Relaxed structures: CuSnBi

One point defect at a time was put into CuSnBi: Cu vacancy; Bi-on-Cu antisite; Bi-on-Sn antisite. The perfect cell has 24 atoms. Its lattice was held, and the atoms relaxed.

CuSnBi (F-43m), relaxed in vdW-DF2 (VASP):
{"group": "F-43m", "cell": {"a": 6.976}, "sites": [["Bi", "4c", 0.25, 0.25, 0.25], ["Cu", "4a", 0, 0, 0], ["Sn", "4d", 0.25, 0.25, 0.75]]}

CuSnBi (F-43m), relaxed in r2SCAN+rVV10 (our DFT code):
{"group": "F-43m", "cell": {"a": 6.591}, "sites": [["Bi", "4c", 0.25, 0.25, 0.25], ["Cu", "4a", 0, 0, 0], ["Sn", "4d", 0.25, 0.25, 0.75]]}

A neutral Cu vacancy in CuSnBi (F-43m), 24-atom cell, relaxed in r2SCAN (our DFT code):
{"group": "F-43m", "cell": {"a": 13.254}, "sites": [["Bi", "16e", 0.1195, 0.1195, 0.8805], ["Bi", "16e", 0.125, 0.125, 0.375], ["Cu", "4b", 0, 0, 0.5], ["Cu", "24g", 0.003, 0.25, 0.75], ["Sn", "16e", 0.1271, 0.1271, 0.1271], ["Sn", "16e", 0.1287, 0.1287, 0.6287]]}

A neutral Cu vacancy in CuSnBi (F-43m), 24-atom cell, relaxed in PBEsol (our DFT code):
{"group": "F-43m", "cell": {"a": 13.145}, "sites": [["Bi", "16e", 0.1185, 0.1185, 0.8815], ["Bi", "16e", 0.1245, 0.1245, 0.3755], ["Cu", "4b", 0, 0, 0.5], ["Cu", "24g", 0.003, 0.25, 0.75], ["Sn", "16e", 0.1277, 0.1277, 0.1277], ["Sn", "16e", 0.129, 0.129, 0.629]]}

A neutral Cu vacancy in CuSnBi (F-43m), 24-atom cell, relaxed in vdW-DF2 (VASP):
{"group": "F-43m", "cell": {"a": 13.951}, "sites": [["Bi", "16e", 0.1193, 0.1193, 0.8807], ["Bi", "16e", 0.1256, 0.1256, 0.3744], ["Cu", "4b", 0, 0, 0.5], ["Cu", "24g", 0.0059, 0.25, 0.75], ["Sn", "16e", 0.126, 0.126, 0.126], ["Sn", "16e", 0.1281, 0.1281, 0.6281]]}

A neutral Cu vacancy in CuSnBi (F-43m), 24-atom cell, relaxed in r2SCAN+rVV10 (our DFT code):
{"group": "F-43m", "cell": {"a": 13.182}, "sites": [["Bi", "16e", 0.1191, 0.1191, 0.8809], ["Bi", "16e", 0.1249, 0.1249, 0.3751], ["Cu", "4b", 0, 0, 0.5], ["Cu", "24g", 0.003, 0.25, 0.75], ["Sn", "16e", 0.1271, 0.1271, 0.1271], ["Sn", "16e", 0.1288, 0.1288, 0.6288]]}

A neutral Bi-on-Cu antisite in CuSnBi (F-43m), 24-atom cell, relaxed in r2SCAN (our DFT code):
{"group": "F-43m", "cell": {"a": 13.254}, "sites": [["Bi", "4a", 0, 0, 0], ["Bi", "16e", 0.1238, 0.1238, 0.3762], ["Bi", "16e", 0.1346, 0.1346, 0.8654], ["Cu", "4b", 0, 0, 0.5], ["Cu", "24g", 0, 0.25, 0.75], ["Sn", "16e", 0.1235, 0.1235, 0.6235], ["Sn", "16e", 0.1358, 0.1358, 0.1358]]}

A neutral Bi-on-Cu antisite in CuSnBi (F-43m), 24-atom cell, relaxed in PBEsol (our DFT code):
{"group": "F-43m", "cell": {"a": 13.145}, "sites": [["Bi", "4a", 0, 0, 0], ["Bi", "16e", 0.1237, 0.1237, 0.3763], ["Bi", "16e", 0.1346, 0.1346, 0.8654], ["Cu", "4b", 0, 0, 0.5], ["Cu", "24g", 0.0002, 0.25, 0.25], ["Sn", "16e", 0.1232, 0.1232, 0.6232], ["Sn", "16e", 0.1356, 0.1356, 0.1356]]}

A neutral Bi-on-Cu antisite in CuSnBi (F-43m), 24-atom cell, relaxed in vdW-DF2 (VASP):
{"group": "F-43m", "cell": {"a": 13.951}, "sites": [["Bi", "4a", 0, 0, 0], ["Bi", "16e", 0.1237, 0.1237, 0.3763], ["Bi", "16e", 0.1352, 0.1352, 0.8648], ["Cu", "4b", 0, 0, 0.5], ["Cu", "24g", 0.0008, 0.25, 0.25], ["Sn", "16e", 0.1238, 0.1238, 0.6238], ["Sn", "16e", 0.1363, 0.1363, 0.1363]]}

A neutral Bi-on-Cu antisite in CuSnBi (F-43m), 24-atom cell, relaxed in r2SCAN+rVV10 (our DFT code):
{"group": "F-43m", "cell": {"a": 13.182}, "sites": [["Bi", "4a", 0, 0, 0], ["Bi", "16e", 0.1238, 0.1238, 0.3762], ["Bi", "16e", 0.1346, 0.1346, 0.8654], ["Cu", "4b", 0, 0, 0.5], ["Cu", "24g", 0.0001, 0.25, 0.25], ["Sn", "16e", 0.1234, 0.1234, 0.6234], ["Sn", "16e", 0.1356, 0.1356, 0.1356]]}

A neutral Bi-on-Sn antisite in CuSnBi (F-43m), 24-atom cell, relaxed in r2SCAN (our DFT code):
{"group": "F-43m", "cell": {"a": 13.254}, "sites": [["Bi", "4a", 0, 0, 0], ["Bi", "4b", 0, 0, 0.5], ["Bi", "4d", 0.25, 0.25, 0.75], ["Bi", "24g", 0.002, 0.25, 0.25], ["Cu", "16e", 0.1227, 0.1227, 0.6227], ["Cu", "16e", 0.1252, 0.1252, 0.1252], ["Sn", "4c", 0.25, 0.25, 0.25], ["Sn", "24f", 0, 0, 0.2497]]}

A neutral Bi-on-Sn antisite in CuSnBi (F-43m), 24-atom cell, relaxed in PBEsol (our DFT code):
{"group": "F-43m", "cell": {"a": 13.145}, "sites": [["Bi", "4a", 0, 0, 0], ["Bi", "4b", 0, 0, 0.5], ["Bi", "4d", 0.25, 0.25, 0.75], ["Bi", "24g", 0.0019, 0.25, 0.25], ["Cu", "16e", 0.1228, 0.1228, 0.6228], ["Cu", "16e", 0.1251, 0.1251, 0.1251], ["Sn", "4c", 0.25, 0.25, 0.25], ["Sn", "24f", 0, 0, 0.2497]]}

A neutral Bi-on-Sn antisite in CuSnBi (F-43m), 24-atom cell, relaxed in vdW-DF2 (VASP):
{"group": "F-43m", "cell": {"a": 13.951}, "sites": [["Bi", "4a", 0, 0, 0], ["Bi", "4b", 0, 0, 0.5], ["Bi", "4d", 0.25, 0.25, 0.75], ["Bi", "24g", 0.0004, 0.25, 0.25], ["Cu", "16e", 0.1219, 0.1219, 0.6219], ["Cu", "16e", 0.1254, 0.1254, 0.1254], ["Sn", "4c", 0.25, 0.25, 0.25], ["Sn", "24f", 0, 0, 0.2489]]}

A neutral Bi-on-Sn antisite in CuSnBi (F-43m), 24-atom cell, relaxed in r2SCAN+rVV10 (our DFT code):
{"group": "F-43m", "cell": {"a": 13.182}, "sites": [["Bi", "4a", 0, 0, 0], ["Bi", "4b", 0, 0, 0.5], ["Bi", "4d", 0.25, 0.25, 0.75], ["Bi", "24g", 0.002, 0.25, 0.25], ["Cu", "16e", 0.1227, 0.1227, 0.6227], ["Cu", "16e", 0.125, 0.125, 0.125], ["Sn", "4c", 0.25, 0.25, 0.25], ["Sn", "24f", 0, 0, 0.2497]]}
